Relaxed structures: Ta2Se

In Ta2Se, one Se atom in 8 was replaced by B or N. All runs used one cell of 24 atoms, in which the atoms and the lattice relaxed.

Ta2Se (P4/nmm), relaxed in r2SCAN+rVV10:
{"group": "P4/nmm", "origin": 2, "cell": {"a": 3.368, "c": 9.982}, "sites": [["Se", "2c", 0.25, 0.25, 0.3602], ["Ta", "2c", 0.25, 0.25, 0.0761], ["Ta", "2c", 0.25, 0.25, 0.7607]]}

B substituting for Se in Ta2Se (P4/nmm), 1 in 8, relaxed in r2SCAN+rVV10:
{"group": "I4mm", "cell": {"a": 6.678, "c": 19.698}, "sites": [["B", "2a", 0, 0, 0.153], ["Se", "2a", 0, 0, 0.6835], ["Se", "4b", 0, 0.5, 0.1858], ["Se", "8c", 0.248, 0.248, 0.316], ["Ta", "2a", 0, 0, 0.0346], ["Ta", "2a", 0, 0, 0.3811], ["Ta", "2a", 0, 0, 0.5429], ["Ta", "2a", 0, 0, 0.8761], ["Ta", "4b", 0, 0.5, 0.041], ["Ta", "4b", 0, 0.5, 0.3781], ["Ta", "8c", 0.2378, 0.2378, 0.1273], ["Ta", "8c", 0.2487, 0.2487, 0.4615]]}

B substituting for Se in Ta2Se (P4/nmm), 1 in 8, relaxed in rVV10:
{"group": "I4mm", "cell": {"a": 6.761, "c": 20.175}, "sites": [["B", "2a", 0, 0, 0.1505], ["Se", "2a", 0, 0, 0.6822], ["Se", "4b", 0, 0.5, 0.1857], ["Se", "8c", 0.2483, 0.2483, 0.3168], ["Ta", "2a", 0, 0, 0.034], ["Ta", "2a", 0, 0, 0.383], ["Ta", "2a", 0, 0, 0.5425], ["Ta", "2a", 0, 0, 0.8783], ["Ta", "4b", 0, 0.5, 0.0406], ["Ta", "4b", 0, 0.5, 0.3802], ["Ta", "8c", 0.2369, 0.2369, 0.1253], ["Ta", "8c", 0.2485, 0.2485, 0.4621]]}

N substituting for Se in Ta2Se (P4/nmm), 1 in 8, relaxed in r2SCAN+rVV10:
{"group": "I4mm", "cell": {"a": 6.66, "c": 20.107}, "sites": [["N", "2a", 0, 0, 0.142], ["Se", "2a", 0, 0, 0.6758], ["Se", "4b", 0, 0.5, 0.1855], ["Se", "8c", 0.2493, 0.2493, 0.3201], ["Ta", "2a", 0, 0, 0.0323], ["Ta", "2a", 0, 0, 0.3855], ["Ta", "2a", 0, 0, 0.5411], ["Ta", "2a", 0, 0, 0.8786], ["Ta", "4b", 0, 0.5, 0.0415], ["Ta", "4b", 0, 0.5, 0.3818], ["Ta", "8c", 0.23, 0.23, 0.1237], ["Ta", "8c", 0.2482, 0.2482, 0.4629]]}

N substituting for Se in Ta2Se (P4/nmm), 1 in 8, relaxed in rVV10:
{"group": "I4mm", "cell": {"a": 6.743, "c": 20.48}, "sites": [["N", "2a", 0, 0, 0.1412], ["Se", "2a", 0, 0, 0.6759], ["Se", "4b", 0, 0.5, 0.1865], ["Se", "8c", 0.2494, 0.2494, 0.3197], ["Ta", "2a", 0, 0, 0.0319], ["Ta", "2a", 0, 0, 0.3861], ["Ta", "2a", 0, 0, 0.5411], ["Ta", "2a", 0, 0, 0.88], ["Ta", "4b", 0, 0.5, 0.0412], ["Ta", "4b", 0, 0.5, 0.3829], ["Ta", "8c", 0.2299, 0.2299, 0.1228], ["Ta", "8c", 0.2479, 0.2479, 0.4631]]}
